Relaxed structures: MgZn3O4

Biaxial strain was applied to MgZn3O4 in the (001) plane. Positive strain is tensile. The atoms and the rest of the lattice relaxed, so that the only stress is the imposed one.

MgZn3O4 (Pmm2), relaxed in BLYP (SIESTA):
{"group": "Pmm2", "cell": {"a": 3.312, "b": 6.609, "c": 4.655}, "sites": [["Mg", "1a", 0, 0, 0.0038], ["O", "1c", 0.5, 0, 0.247], ["O", "1d", 0.5, 0.5, 0.2489], ["O", "2g", 0, 0.2477, 0.7516], ["Zn", "1b", 0, 0.5, 0.9969], ["Zn", "2h", 0.5, 0.2498, 0.5001]]}

MgZn3O4 (Pmm2), -1% biaxial strain in the (001) plane, relaxed in PBEsol (VASP):
{"group": "Pmm2", "cell": {"a": 3.203, "b": 6.387, "c": 4.609}, "sites": [["Mg", "1a", 0, 0, 0.0041], ["O", "1c", 0.5, 0, 0.2481], ["O", "1d", 0.5, 0.5, 0.2488], ["O", "2g", 0, 0.248, 0.751], ["Zn", "1b", 0, 0.5, 0.9965], ["Zn", "2h", 0.5, 0.2498, 0.5003]]}

MgZn3O4 (Pmm2), -2% biaxial strain in the (001) plane, relaxed in PBEsol (VASP):
{"group": "Pmm2", "cell": {"a": 3.171, "b": 6.322, "c": 4.676}, "sites": [["Mg", "1a", 0, 0, 0.0039], ["O", "1c", 0.5, 0, 0.2479], ["O", "1d", 0.5, 0.5, 0.2489], ["O", "2g", 0, 0.2479, 0.751], ["Zn", "1b", 0, 0.5, 0.9967], ["Zn", "2h", 0.5, 0.2496, 0.5003]]}

MgZn3O4 (Pmm2), -3% biaxial strain in the (001) plane, relaxed in PBEsol (VASP):
{"group": "Pmm2", "cell": {"a": 3.138, "b": 6.258, "c": 4.74}, "sites": [["Mg", "1a", 0, 0, 0.0039], ["O", "1c", 0.5, 0, 0.2478], ["O", "1d", 0.5, 0.5, 0.2489], ["O", "2g", 0, 0.2478, 0.7511], ["Zn", "1b", 0, 0.5, 0.9968], ["Zn", "2h", 0.5, 0.2494, 0.5002]]}

MgZn3O4 (Pmm2), -3% biaxial strain in the (001) plane, relaxed in BLYP (SIESTA):
{"group": "Pmm2", "cell": {"a": 3.213, "b": 6.411, "c": 4.838}, "sites": [["Mg", "1a", 0, 0, 0.0034], ["O", "1c", 0.5, 0, 0.2465], ["O", "1d", 0.5, 0.5, 0.2493], ["O", "2g", 0, 0.2474, 0.7518], ["Zn", "1b", 0, 0.5, 0.997], ["Zn", "2h", 0.5, 0.249, 0.5001]]}

MgZn3O4 (Pmm2), -3% biaxial strain in the (001) plane, other dimensions held, relaxed in PBEsol (VASP):
{"group": "Pmm2", "cell": {"a": 3.138, "b": 6.258, "c": 4.539}, "sites": [["Mg", "1a", 0, 0, 0.0039], ["O", "1c", 0.5, 0, 0.2468], ["O", "1d", 0.5, 0.5, 0.2493], ["O", "2g", 0, 0.2475, 0.7513], ["Zn", "1b", 0, 0.5, 0.9968], ["Zn", "2h", 0.5, 0.2493, 0.5003]]}
